Relaxed structures: Mg2FeClBr5

One point defect at a time was put into Mg2FeClBr5: Mg vacancy (next to 6 Br); Cl vacancy. The perfect cell has 36 atoms. Its lattice was held, and the atoms relaxed.

A neutral Mg vacancy (next to 6 Br) in Mg2FeClBr5 (P3m1), 36-atom cell, spin-polarized, relaxed in rVV10:
{"group": "P3m1", "cell": {"a": 7.595, "c": 18.376}, "sites": [["Br", "1a", 0, 0, 0.0823], ["Br", "1a", 0, 0, 0.7449], ["Br", "1c", "2/3", "1/3", 0.2593], ["Br", "1c", "2/3", "1/3", 0.5831], ["Br", "1c", "2/3", "1/3", 0.9108], ["Br", "3d", 0.0003, 0.5001, 0.7448], ["Br", "3d", 0.1645, 0.3291, 0.9123], ["Br", "3d", "1/6", "1/3", 0.2588], ["Br", "3d", 0.1667, 0.3334, 0.5828], ["Br", "3d", 0.5042, 0.0084, 0.0815], ["Cl", "1a", 0, 0, 0.4158], ["Cl", "3d", 0.0004, 0.5002, 0.4159], ["Fe", "1b", "1/3", "2/3", 0.6647], ["Fe", "3d", 0.3326, 0.1663, 0.6646], ["Mg", "1b", "1/3", "2/3", 0.3415], ["Mg", "3d", 0.3321, 0.166, 0.9968], ["Mg", "3d", 0.3334, 0.1667, 0.3417]]}
